Relaxed structures: MoReS3Se

In MoReS3Se, every Mo atom was replaced by Ti, Ta or W. Each began in the structure of MoReS3Se, and the atoms and the lattice relaxed within its symmetry.

TiReS3Se (P3m1), spin-polarized, unstable to distortion according to a learned potential, relaxed in PBE+D3(BJ) (VASP):
{"group": "P3m1", "cell": {"a": 3.289, "c": 23.408}, "sites": [["Re", "1c", "2/3", "1/3", 0.3713], ["Re", "1c", "2/3", "1/3", 0.8802], ["S", "1a", 0, 0, 0.3088], ["S", "1a", 0, 0, 0.4337], ["S", "1a", 0, 0, 0.9421], ["S", "1c", "2/3", "1/3", 0.0613], ["S", "1c", "2/3", "1/3", 0.1899], ["S", "1c", "2/3", "1/3", 0.6919], ["Se", "1a", 0, 0, 0.8091], ["Se", "1c", "2/3", "1/3", 0.5571], ["Ti", "1a", 0, 0, 0.1255], ["Ti", "1a", 0, 0, 0.6292]]}

TaReS3Se (P3m1), spin-polarized, unstable to distortion according to a learned potential, relaxed in PBE+D3(BJ) (VASP):
{"group": "P3m1", "cell": {"a": 3.289, "c": 23.635}, "sites": [["Re", "1c", "2/3", "1/3", 0.372], ["Re", "1c", "2/3", "1/3", 0.8797], ["S", "1a", 0, 0, 0.3103], ["S", "1a", 0, 0, 0.4339], ["S", "1a", 0, 0, 0.9408], ["S", "1c", "2/3", "1/3", 0.0595], ["S", "1c", "2/3", "1/3", 0.1921], ["S", "1c", "2/3", "1/3", 0.6941], ["Se", "1a", 0, 0, 0.8089], ["Se", "1c", "2/3", "1/3", 0.5547], ["Ta", "1a", 0, 0, 0.1258], ["Ta", "1a", 0, 0, 0.6284]]}

WReS3Se (P3m1), spin-polarized, unstable to distortion according to a learned potential, relaxed in PBE+D3(BJ) (VASP):
{"group": "P3m1", "cell": {"a": 3.177, "c": 24.434}, "sites": [["Re", "1c", "2/3", "1/3", 0.3716], ["Re", "1c", "2/3", "1/3", 0.8828], ["S", "1a", 0, 0, 0.309], ["S", "1a", 0, 0, 0.4345], ["S", "1a", 0, 0, 0.9439], ["S", "1c", "2/3", "1/3", 0.0632], ["S", "1c", "2/3", "1/3", 0.1916], ["S", "1c", "2/3", "1/3", 0.6887], ["Se", "1a", 0, 0, 0.8085], ["Se", "1c", "2/3", "1/3", 0.5537], ["W", "1a", 0, 0, 0.1274], ["W", "1a", 0, 0, 0.625]]}
